Relaxed structures: Bi2OS2

Sheets with different numbers of (001) layers were taken from layered Bi2OS2, stacked as in the bulk. Indices refer to the conventional cell of the ordered crystal (P4/nmm). Each sheet stands free in vacuum, and its atoms and in-plane lattice relaxed.

Bi2OS2 (P4/nmm), relaxed in PBE+D3(BJ) (Quantum ESPRESSO):
{"group": "P4/nmm", "origin": 2, "cell": {"a": 3.948, "c": 13.84}, "sites": [["Bi", "2c", 0.25, 0.25, 0.408], ["Bi", "2c", 0.25, 0.25, 0.8692], ["O", "2b", 0.25, 0.75, 0.5], ["S", "2c", 0.25, 0.25, 0.105], ["S", "2c", 0.25, 0.25, 0.6877]]}

A sheet of Bi2OS2 (P4/nmm), 1 layer, relaxed in PBE+D3(BJ) (Quantum ESPRESSO):
10
Lattice="3.9374 0 0 0 3.9374 0 0 0 23.9325" pbc="T T F"
S 0 1.969 6.457
Bi 1.969 0 6.862
S 1.969 0 9.359
Bi 0 1.969 10.687
O 0 0 11.966
O 1.969 1.969 11.966
Bi 1.969 0 13.245
S 0 1.969 14.573
Bi 0 1.969 17.07
S 1.969 0 17.475

A sheet of Bi2OS2 (P4/nmm), 2 layers, relaxed in PBE+D3(BJ) (Quantum ESPRESSO):
20
Lattice="3.9418 0 0 0 3.9418 0 0 0 37.7786" pbc="T T F"
S 0 1.971 6.464
Bi 1.971 0 6.861
S 1.971 0 9.357
Bi 0 1.971 10.681
O 0 0 11.957
O 1.971 1.971 11.957
Bi 1.971 0 13.233
S 0 1.971 14.563
Bi 0 1.971 17.076
S 1.971 0 17.441
S 0 1.971 20.338
Bi 1.971 0 20.703
S 1.971 0 23.216
Bi 0 1.971 24.546
O 0 0 25.821
O 1.971 1.971 25.821
Bi 1.971 0 27.097
S 0 1.971 28.422
Bi 0 1.971 30.918
S 1.971 0 31.314
